Hexagonal La2Ni2GeAs from first principles

The starting structure is a calculated one from the Open Quantum Materials Database.

Our DFT code relaxed the cell in r2SCAN, with our DFT code's soft PAW datasets, plane waves to 500 eV, Gaussian smearing of 0.1 eV. A copy was also relaxed with the hybrid HSE06 (our DFT code).

Computing times, on virtual CPUs of a shared AMD EPYC server
Method | k-points | One run
r2SCAN (our DFT code) | 11×11×5 | 59 s on 1 CPU
HSEsol (our DFT code) | 9×9×4 | 65 s on 6 CPUs
HSE06 (our DFT code) | 9×9×4 | 59 s on 6 CPUs
PBEsol+DMFT (w2dynamics) | 12×12×6 | not given
One run is the wall time to compute the 6-atom cell from scratch, at fixed geometry with those k-points, plus any analysis of its bands, orbitals and charges, which differs between methods. DMFT's k-points and times are for primitive cells, which can have fewer atoms, and one run covers its bands and all the iterations of its loop.

The properties listed below are for a state with no moment on Ni. The plasma energy is the unscreened one, from the bands' slopes on the Fermi surface, which was sampled on a fine grid of its own, and not on the k-mesh. It is not the plasmon's energy, which is shifted by transitions between bands. Among metals that have been measured, Drude fits to optical data mostly come within 10% of such values for simple and noble metals. They are up to about 40% lower for transition metals and their compounds, and lower still for strongly correlated ones. The mean over directions is a root mean square, and can be far from the value in any one direction: here the values in the basal plane and along c differ by a factor of up to 4.5. The resistivity is only the part that phonons cause in a perfect, ordered crystal, by the Boltzmann equation with harmonic phonons and no thermal expansion. In tests, half of 74 compounds measured 1.1 to 2 times r2SCAN's value, or 1.2 to 2.1 times PBEsol's, in part from their defects. A quarter measured more, carbides often several times as much, and a few about a third less than was computed. The mean over directions is the inverse of the mean conductivity, and is near a polycrystal's value. HSE06 tends to make a metal's bands too wide and its moments too large, so a GGA is often nearer to measurement.

The crystal is hexagonal (P-6m2). Its primitive cell in POSCAR format:
La2Ni2GeAs
1.0
4.1489 0 0
-2.0744 3.593 0
0 0 8.4185
Ni Ge As La
2 1 1 2
Direct
0.3333 0.6667 0
0.6667 0.3333 0.5
0.3333 0.6667 0.5
0.6667 0.3333 0
0 0 0.2498
0 0 0.7502

Property | Method and value
Formation energy (eV/atom) | r2SCAN gives −0.972, HSE06 gives −1.005
Volume per atom (Å³) | r2SCAN gives 20.92, HSE06 gives 20.83
Resistivity from phonons at 300 K (mean over directions), in μΩ cm | r2SCAN gives 47.6
Drude plasma energy (mean over directions), in eV | r2SCAN gives 2.87

It has no band gap in r2SCAN. It has none in HSEsol or HSE06 either. PBEsol in our DFT code disagrees on the resistivity from phonons at 300 K (mean over directions), giving 61.2 μΩ cm. LDA in the program GPAW has no result, as it didn't converge within the allowed steps. Dynamical mean-field theory (PBEsol+DMFT in w2dynamics; U = 8.5 eV and J = 0.93 eV on Ni d; a static U of 2 eV on As p; no 4f states) describes the paramagnet at 600 K. Such results depend on U and J, and some true Mott insulators stay metals. The paramagnet is a Fermi liquid. It has a mass enhancement of 1.2 and no large unscreened d moment.

At 0 K, r2SCAN finds no imaginary vibration in a supercell of 192 atoms.